Monoclinic MgScAlHfN4 from first principles

MgScAlHfN4 was derived from MgSc2HfN4 (P2/m) by replacing 50% of the Sc by Al in an ordered pattern.

Method
Structure relaxed by r2SCAN in our DFT code. Relaxed separately: the hybrid HSE06 (VASP) and PBEsol (our DFT code).

Computing times, on virtual CPUs of a shared AMD EPYC server
Method | k-points | One run
r2SCAN (our DFT code) | 8×13×8 | 90 s on 1 CPU
PBEsol (our DFT code) | 8×13×8 | 63 s on 1 CPU
MS0 (VASP) | 8×13×8 | not given
SCAN (VASP) | 8×13×8 | not given
HSE06 (VASP) | 3×5×3 | not given
RPA@r2SCAN (VASP) | n/a | not given
One run is the wall time to compute the 8-atom cell from scratch, at fixed geometry with those k-points, plus any analysis of its bands, orbitals and charges, which differs between methods. Semilocal runs correct the energies, forces and stresses of HSE06 (VASP) for a coarse k-mesh, and a single run's time leaves them out. The RPA's time for a cell covers about twenty starts of its program, on the primitive cell and several k-meshes, which count as one run.

The HSE06 k-mesh is coarse, which can put its gap about 0.05 eV off.

Structure
The crystal is monoclinic (P2/m). Its primitive cell in POSCAR format:
MgScAlHfN4
1.0
5.2532 0 0.0037
0 3.1327 0
-1.7248 0 5.0694
N Mg Al Sc Hf
4 1 1 1 1
Direct
0.2438 0 0.7458
0.7562 0 0.2542
0.2474 0.5 0.2573
0.7526 0.5 0.7427
0 0 0
0 0.5 0.5
0.5 0 0.5
0.5 0.5 0

Hf has 6 N at 2.20 to 2.22 Å; Mg has 6 N at 2.15 to 2.21 Å; Sc has 6 N at 2.16 to 2.19 Å.

Stability
At 0 K, r2SCAN finds no imaginary vibration at the zone centre. Its r2SCAN energy of mixing from MgSc2HfN4 and MgAl2HfN4 in the P2/m structure is +68 meV/atom. The RPA's numerical error is about 5 meV per atom in a crystal with a clear gap and 15 in one without, or at times three times that, so it doesn't resolve smaller differences. Between two structures, the frozen 4f shell of Hf can add up to 5 meV per atom for each 1% by which their volumes differ. In RPA@r2SCAN (VASP), at the r2SCAN geometry, this crystal's formation energy from the elements is −1.569 eV/atom, and its energy of mixing from MgSc2HfN4 and MgAl2HfN4 in the P2/m structure is 59.5 meV/atom.

Properties
Property | Method and value
Band gap (eV) | r2SCAN gives 0.89, HSE06 gives 1.55, PBEsol gives 0.42
Formation energy (eV/atom) | r2SCAN gives −1.622, HSE06 gives −1.559, PBEsol gives −1.520
Volume per atom (Å³) | r2SCAN gives 10.43, HSE06 gives 10.35, PBEsol gives 10.34
Bulk modulus (GPa) | PBEsol gives 215
Harmonic-mean electron mass (m_e) | r2SCAN gives 0.345, HSE06 gives 0.333, PBEsol gives 0.311
Harmonic-mean hole mass (m_e) | r2SCAN gives 0.62, HSE06 gives 0.59, PBEsol gives 0.61

In r2SCAN the gap is direct; the valence edge is mainly N p; the conduction edge is mainly Hf d.